Relaxed structures: InAlNSb

Shear strain was applied to InAlNSb between [11-20] and [1-100]. The strain is the decrease of the right angle between them, in hundredths of a radian. Indices refer to the conventional cell of the ordered crystal (P3m1). Only the atoms relaxed in the strained cells.

InAlNSb (P3m1), +1.5% shear strain between [11-20] and [1-100], relaxed in PBEsol (VASP):
4
Lattice="1.9634 3.3716 0 1.913 -3.3425 0 0 0 -6.567" pbc="T T T"
Al 1.938 1.133 -6.058
N 1.94 1.134 -4.195
In 3.876 0.029 -3.65
Sb 0.016 0 -0.807

InAlNSb (P3m1), +3% shear strain between [11-20] and [1-100], relaxed in PBEsol (VASP):
4
Lattice="1.9886 3.3861 0 1.8878 -3.328 0 0 0 -6.567" pbc="T T T"
Al 1.94 1.148 -6.058
N 1.941 1.149 -4.195
In 3.874 0.058 -3.65
Sb 0.032 0 -0.807

InAlNSb (P3m1), +4.5% shear strain between [11-20] and [1-100], relaxed in PBEsol (VASP):
4
Lattice="2.0137 3.4007 0 1.8627 -3.3134 0 0 0 -6.567" pbc="T T T"
Al 1.942 1.162 -6.057
N 1.942 1.164 -4.195
In 3.873 0.086 -3.651
Sb 0.047 0 -0.807
